Relaxed structures: AlN

One point defect at a time was put into AlN: N vacancy; Li interstitial. The perfect cell has 32 atoms. Its lattice was held, and the atoms relaxed.

A neutral N vacancy in AlN (P63/mmc), 32-atom cell, spin-polarized, relaxed in PBE (Quantum ESPRESSO):
{"group": "P-6m2", "cell": {"a": 6.631, "c": 8.4}, "sites": [["Al", "1e", "2/3", "1/3", 0], ["Al", "1f", "2/3", "1/3", 0.5], ["Al", "2g", 0, 0, 0.2628], ["Al", "3j", 0.1584, 0.3167, 0], ["Al", "3k", 0.1689, 0.3379, 0.5], ["Al", "6n", 0.5005, 0.001, 0.2446], ["N", "1b", 0, 0, 0.5], ["N", "2i", "2/3", "1/3", 0.2505], ["N", "3j", 0.0008, 0.5004, 0], ["N", "3k", 0.0007, 0.5003, 0.5], ["N", "6n", 0.1651, 0.3302, 0.2501]]}

A neutral Li interstitial in AlN (P63/mmc), 32-atom cell, relaxed in PBE (Quantum ESPRESSO):
{"group": "P-3m1", "cell": {"a": 6.631, "c": 8.4}, "sites": [["Al", "2d", "1/3", "2/3", 0.389], ["Al", "2d", "1/3", "2/3", 0.8757], ["Al", "6i", 0.1661, 0.3321, 0.6261], ["Al", "6i", 0.1727, 0.3454, 0.1366], ["Li", "1a", 0, 0, 0], ["N", "2d", "1/3", "2/3", 0.1208], ["N", "2d", "1/3", "2/3", 0.6295], ["N", "6i", 0.1622, 0.3245, 0.8733], ["N", "6i", 0.1683, 0.3365, 0.3774]]}
